Relaxed structures: RbPb2I5

Hydrostatic pressure was applied to RbPb2I5. The atoms and the lattice relaxed at each pressure.

RbPb2I5 (I4/mcm), at 2 GPa, relaxed in PBEsol (VASP):
{"group": "I4/mcm", "cell": {"a": 8.673, "c": 14.673}, "sites": [["I", "4c", 0, 0, 0], ["I", "16l", 0.1531, 0.3469, 0.3572], ["Pb", "8h", 0.1563, 0.3437, 0], ["Rb", "4a", 0, 0, 0.25]]}

RbPb2I5 (I4/mcm), at 4 GPa, relaxed in PBEsol (VASP):
{"group": "I4/mcm", "cell": {"a": 8.53, "c": 14.3}, "sites": [["I", "4c", 0, 0, 0], ["I", "16l", 0.1532, 0.3468, 0.354], ["Pb", "8h", 0.1539, 0.3461, 0], ["Rb", "4a", 0, 0, 0.25]]}

RbPb2I5 (I4/mcm), at 6 GPa, relaxed in PBEsol (VASP):
{"group": "I4/mcm", "cell": {"a": 8.411, "c": 14.057}, "sites": [["I", "4c", 0, 0, 0], ["I", "16l", 0.1534, 0.3466, 0.148], ["Pb", "8h", 0.1523, 0.3477, 0.5], ["Rb", "4a", 0, 0, 0.25]]}
